Orthorhombic CsRb3Na2O6 from first principles

CsRb3Na2O6 was derived from RbO (Immm) by making a 3 + 3 superlattice of Rb and Cs (001) planes, then replacing 66.7% of the Cs by Na in an ordered pattern.

We optimised the atoms and lattice with plane-wave r2SCAN in VASP, keeping the symmetry. We then ran the hybrid HSE06@PBE (GPAW) on the result.

Computing times, on virtual CPUs of a shared server
Method | k-points | One run
r2SCAN (VASP) | 5×3×1 | not given
r2SCAN (GPAW) | 5×3×1 | 54 min on 8 CPUs
rSCAN (Quantum ESPRESSO) | 5×3×1 | not given
HSE06@PBE (GPAW) | 3×2×1 | 5.5 min on 8 CPUs
One run is the wall time to compute the 24-atom cell from scratch, at fixed geometry with those k-points, plus any analysis of its bands, orbitals and charges, which differs between methods.

A machine-learned potential finds that this structure, once disturbed, distorts and gains at least 33 meV per atom.

The crystal is orthorhombic (Pmm2). Its primitive cell in POSCAR format:
CsRb3Na2O6
1.0
3.8864 0 0
0 6.0294 0
0 0 21.0473
O Na Rb Cs
12 4 6 2
Direct
0 0.3731 0.0117
0 0.3746 0.3128
0 0.3743 0.6684
0.5 0.8721 0.1408
0.5 0.8736 0.4973
0.5 0.8742 0.8415
0 0.6269 0.0117
0 0.6254 0.3128
0 0.6257 0.6684
0.5 0.1279 0.1408
0.5 0.1264 0.4973
0.5 0.1258 0.8415
0 0 0.09
0 0 0.4451
0.5 0.5 0.2547
0.5 0.5 0.0728
0 0 0.7596
0.5 0.5 0.5833
0.5 0.5 0.9266
0.5 0.5 0.7571
0 0 0.5908
0 0 0.9328
0.5 0.5 0.406
0 0 0.2363

Band gap (eV): r2SCAN gives 1.19, HSE06@PBE gives 2.47
Formation energy (eV/atom): r2SCAN gives −1.107
Volume per atom (Å³): r2SCAN gives 20.55
Harmonic-mean electron mass (m_e): r2SCAN gives 1.643

In r2SCAN the gap is direct in this ordered cell; the valence edge is mainly O p. The machine-learned potential MACE-MPA-0 disagrees on the volume per atom, giving 21.99 Å³.

At 0 K, the machine-learned potential MACE-MPA-0 finds it unstable, with imaginary vibration at the zone centre (down to 90i cm⁻¹).